Relaxed structures: InGaAlN3

Hydrostatic pressure was applied to InGaAlN3. The atoms and the lattice relaxed at each pressure.

InGaAlN3 (P3m1), relaxed in r2SCAN (VASP):
{"group": "P3m1", "cell": {"a": 3.263, "c": 8.082}, "sites": [["Al", "1a", 0, 0, 0.6774], ["Ga", "1b", "1/3", "2/3", 0.9897], ["In", "1c", "2/3", "1/3", 0.3378], ["N", "1a", 0, 0, 0.9098], ["N", "1b", "1/3", "2/3", 0.2271], ["N", "1c", "2/3", "1/3", 0.6083]]}

InGaAlN3 (P3m1), relaxed in LDA (Quantum ESPRESSO):
{"group": "P3m1", "cell": {"a": 3.23, "c": 7.994}, "sites": [["Al", "1a", 0, 0, 0.6767], ["Ga", "1b", "1/3", "2/3", 0.9899], ["In", "1c", "2/3", "1/3", 0.3378], ["N", "1a", 0, 0, 0.9108], ["N", "1b", "1/3", "2/3", 0.2276], ["N", "1c", "2/3", "1/3", 0.6071]]}

InGaAlN3 (P3m1), at 2.5 GPa, relaxed in r2SCAN (VASP):
{"group": "P3m1", "cell": {"a": 3.247, "c": 8.049}, "sites": [["Al", "1a", 0, 0, 0.6773], ["Ga", "1b", "1/3", "2/3", 0.9895], ["In", "1c", "2/3", "1/3", 0.3382], ["N", "1a", 0, 0, 0.9098], ["N", "1b", "1/3", "2/3", 0.2269], ["N", "1c", "2/3", "1/3", 0.6083]]}

InGaAlN3 (P3m1), at 2.5 GPa, relaxed in PBEsol (VASP):
{"group": "P3m1", "cell": {"a": 3.244, "c": 8.031}, "sites": [["Al", "1a", 0, 0, 0.6768], ["Ga", "1b", "1/3", "2/3", 0.9896], ["In", "1c", "2/3", "1/3", 0.3382], ["N", "1a", 0, 0, 0.9106], ["N", "1b", "1/3", "2/3", 0.2269], ["N", "1c", "2/3", "1/3", 0.6079]]}

InGaAlN3 (P3m1), at 2.5 GPa, relaxed in LDA (Quantum ESPRESSO):
{"group": "P3m1", "cell": {"a": 3.215, "c": 7.962}, "sites": [["Al", "1a", 0, 0, 0.6766], ["Ga", "1b", "1/3", "2/3", 0.9897], ["In", "1c", "2/3", "1/3", 0.3382], ["N", "1a", 0, 0, 0.9108], ["N", "1b", "1/3", "2/3", 0.2274], ["N", "1c", "2/3", "1/3", 0.6072]]}

InGaAlN3 (P3m1), at 5 GPa, relaxed in r2SCAN (VASP):
{"group": "P3m1", "cell": {"a": 3.232, "c": 8.018}, "sites": [["Al", "1a", 0, 0, 0.6773], ["Ga", "1b", "1/3", "2/3", 0.9894], ["In", "1c", "2/3", "1/3", 0.3385], ["N", "1a", 0, 0, 0.9097], ["N", "1b", "1/3", "2/3", 0.2266], ["N", "1c", "2/3", "1/3", 0.6085]]}

InGaAlN3 (P3m1), at 5 GPa, relaxed in PBEsol (VASP):
{"group": "P3m1", "cell": {"a": 3.228, "c": 7.999}, "sites": [["Al", "1a", 0, 0, 0.6768], ["Ga", "1b", "1/3", "2/3", 0.9894], ["In", "1c", "2/3", "1/3", 0.3386], ["N", "1a", 0, 0, 0.9106], ["N", "1b", "1/3", "2/3", 0.2267], ["N", "1c", "2/3", "1/3", 0.608]]}

InGaAlN3 (P3m1), at 5 GPa, relaxed in LDA (Quantum ESPRESSO):
{"group": "P3m1", "cell": {"a": 3.201, "c": 7.932}, "sites": [["Al", "1a", 0, 0, 0.6766], ["Ga", "1b", "1/3", "2/3", 0.9896], ["In", "1c", "2/3", "1/3", 0.3386], ["N", "1a", 0, 0, 0.9107], ["N", "1b", "1/3", "2/3", 0.2272], ["N", "1c", "2/3", "1/3", 0.6074]]}

InGaAlN3 (P3m1), at 10 GPa, relaxed in r2SCAN (VASP):
{"group": "P3m1", "cell": {"a": 3.204, "c": 7.962}, "sites": [["Al", "1a", 0, 0, 0.6772], ["Ga", "1b", "1/3", "2/3", 0.9891], ["In", "1c", "2/3", "1/3", 0.3393], ["N", "1a", 0, 0, 0.9096], ["N", "1b", "1/3", "2/3", 0.2262], ["N", "1c", "2/3", "1/3", 0.6087]]}

InGaAlN3 (P3m1), at 10 GPa, relaxed in PBEsol (VASP):
{"group": "P3m1", "cell": {"a": 3.2, "c": 7.941}, "sites": [["Al", "1a", 0, 0, 0.6767], ["Ga", "1b", "1/3", "2/3", 0.989], ["In", "1c", "2/3", "1/3", 0.3393], ["N", "1a", 0, 0, 0.9104], ["N", "1b", "1/3", "2/3", 0.2262], ["N", "1c", "2/3", "1/3", 0.6083]]}

InGaAlN3 (P3m1), at 10 GPa, relaxed in LDA (Quantum ESPRESSO):
{"group": "P3m1", "cell": {"a": 3.174, "c": 7.878}, "sites": [["Al", "1a", 0, 0, 0.6765], ["Ga", "1b", "1/3", "2/3", 0.9892], ["In", "1c", "2/3", "1/3", 0.3393], ["N", "1a", 0, 0, 0.9106], ["N", "1b", "1/3", "2/3", 0.2268], ["N", "1c", "2/3", "1/3", 0.6076]]}
